Relaxed structures: BaCo2Si2

The outermost plane of Si on both faces of a (101) film of BaCo2Si2 was replaced by Ge, As or Pb. The film has 15 atoms in its cell. They relaxed, at the in-plane lattice that an earlier step gave it.

A (101) film of BaCo2Si2, about 11 Å thick (on the ordered crystal's own axes), relaxed in PBEsol:
15
Lattice="6.5666 -0.0003 0 -1.1443 3.7042 0 0 0 22.8936" pbc="T T F"
Si 4.387 1.355 6.405
Co 3.601 3.141 7.136
Ba 1.126 0.348 7.577
Co 4.356 1.346 8.752
Si 2.783 2.889 9.126
Si 5.984 1.849 10.156
Co 4.423 3.395 10.537
Ba 2.288 0.707 11.447
Co 5.575 1.722 12.357
Si 4.015 3.269 12.737
Si 0.649 2.229 13.768
Co 0.221 0.068 14.142
Ba 3.451 1.066 15.317
Co -0.169 1.977 15.758
Si 0.189 0.059 16.488

A (101) film of BaCo2Si2, about 11 Å thick (on the ordered crystal's own axes), relaxed in r2SCAN:
15
Lattice="6.5666 -0.0003 0 -1.1443 3.7042 0 0 0 22.8936" pbc="T T F"
Si 4.344 1.342 6.322
Co 3.543 3.123 7.034
Ba 1.117 0.345 7.469
Co 4.371 1.35 8.688
Si 2.831 2.903 9.064
Si 5.959 1.841 10.139
Co 4.415 3.393 10.537
Ba 2.288 0.707 11.447
Co 5.583 1.725 12.357
Si 4.04 3.277 12.754
Si 0.601 2.215 13.83
Co 0.206 0.064 14.206
Ba 3.459 1.069 15.424
Co -0.111 1.995 15.859
Si 0.232 0.072 16.572

A (101) film of BaCo2Si2, about 11 Å thick (on the ordered crystal's own axes), with Ge for the outermost Si, spin-polarized, relaxed in PBEsol:
15
Lattice="6.5666 -0.0003 0 -1.1443 3.7042 0 0 0 23.0822" pbc="T T F"
Ge 4.659 1.439 6.438
Co 3.323 3.055 7.137
Ba 1.14 0.352 7.613
Co 4.363 1.348 8.802
Si 2.795 2.892 9.21
Si 5.973 1.845 10.247
Co 4.423 3.395 10.632
Ba 2.288 0.707 11.541
Co 5.576 1.723 12.45
Si 4.026 3.273 12.835
Si 0.638 2.226 13.872
Co 0.213 0.066 14.28
Ba 3.437 1.062 15.469
Co 0.109 2.063 15.945
Ge 5.34 3.678 16.644

A (101) film of BaCo2Si2, about 11 Å thick (on the ordered crystal's own axes), with Ge for the outermost Si, spin-polarized, relaxed in r2SCAN (doubtful):
15
Lattice="6.5666 -0.0003 0 -1.1443 3.7042 0 0 0 23.0822" pbc="T T F"
Ge 4.614 1.425 6.312
Co 3.3 3.048 7.042
Ba 1.089 0.336 7.519
Co 4.373 1.351 8.733
Si 2.839 2.906 9.142
Si 5.939 1.835 10.23
Co 4.408 3.391 10.634
Ba 2.288 0.707 11.541
Co 5.591 1.727 12.449
Si 4.06 3.283 12.853
Si 0.594 2.212 13.941
Co 0.204 0.063 14.349
Ba 3.488 1.077 15.564
Co 0.133 2.07 16.04
Ge 5.385 3.692 16.77

A (101) film of BaCo2Si2, about 11 Å thick (on the ordered crystal's own axes), with As for the outermost Si, spin-polarized, relaxed in PBEsol:
15
Lattice="6.5666 -0.0003 0 -1.1443 3.7042 0 0 0 23.0822" pbc="T T F"
As 4.717 1.457 6.463
Co 3.342 3.061 7.132
Ba 1.107 0.342 7.587
Co 4.376 1.352 8.787
Si 2.801 2.894 9.204
Si 5.973 1.845 10.241
Co 4.421 3.395 10.637
Ba 2.288 0.707 11.541
Co 5.578 1.723 12.445
Si 4.026 3.273 12.841
Si 0.631 2.224 13.878
Co 0.201 0.062 14.295
Ba 3.47 1.072 15.495
Co 0.09 2.057 15.951
As 5.282 3.661 16.619

A (101) film of BaCo2Si2, about 11 Å thick (on the ordered crystal's own axes), with As for the outermost Si, spin-polarized, relaxed in r2SCAN (doubtful):
15
Lattice="6.5666 -0.0003 0 -1.1443 3.7042 0 0 0 23.0822" pbc="T T F"
As 4.802 1.483 6.378
Co 3.367 3.069 7.064
Ba 1.115 0.345 7.547
Co 4.399 1.359 8.726
Si 2.844 2.907 9.153
Si 5.951 1.838 10.229
Co 4.416 3.393 10.636
Ba 2.288 0.707 11.541
Co 5.583 1.725 12.446
Si 4.048 3.279 12.853
Si 0.588 2.211 13.929
Co 0.178 0.055 14.356
Ba 3.461 1.069 15.535
Co 0.066 2.049 16.018
As 5.197 3.634 16.704

A (101) film of BaCo2Si2, about 11 Å thick (on the ordered crystal's own axes), with Pb for the outermost Si, relaxed in PBEsol:
15
Lattice="6.5666 -0.0003 0 -1.1443 3.7042 0 0 0 23.0822" pbc="T T F"
Pb 4.618 1.427 5.809
Co 3.413 3.083 7.226
Ba 1.163 0.359 7.66
Co 4.382 1.354 8.707
Si 2.798 2.893 9.247
Si 5.943 1.836 10.221
Co 4.431 3.398 10.647
Ba 2.288 0.707 11.541
Co 5.568 1.72 12.435
Si 4.056 3.282 12.861
Si 0.634 2.225 13.835
Co 0.194 0.06 14.375
Ba 3.413 1.054 15.423
Co 0.019 2.035 15.857
Pb 5.38 3.691 17.273

A (101) film of BaCo2Si2, about 11 Å thick (on the ordered crystal's own axes), with Pb for the outermost Si, relaxed in r2SCAN:
15
Lattice="6.5666 -0.0003 0 -1.1443 3.7042 0 0 0 23.0822" pbc="T T F"
Pb 4.647 1.435 5.796
Co 3.214 3.022 7.089
Ba 1.132 0.35 7.549
Co 4.387 1.355 8.705
Si 2.848 2.909 9.165
Si 5.932 1.833 10.22
Co 4.419 3.394 10.64
Ba 2.288 0.707 11.541
Co 5.58 1.724 12.442
Si 4.067 3.285 12.862
Si 0.585 2.209 13.917
Co 0.189 0.058 14.377
Ba 3.445 1.064 15.533
Co 0.219 2.096 15.993
Pb 5.352 3.682 17.286
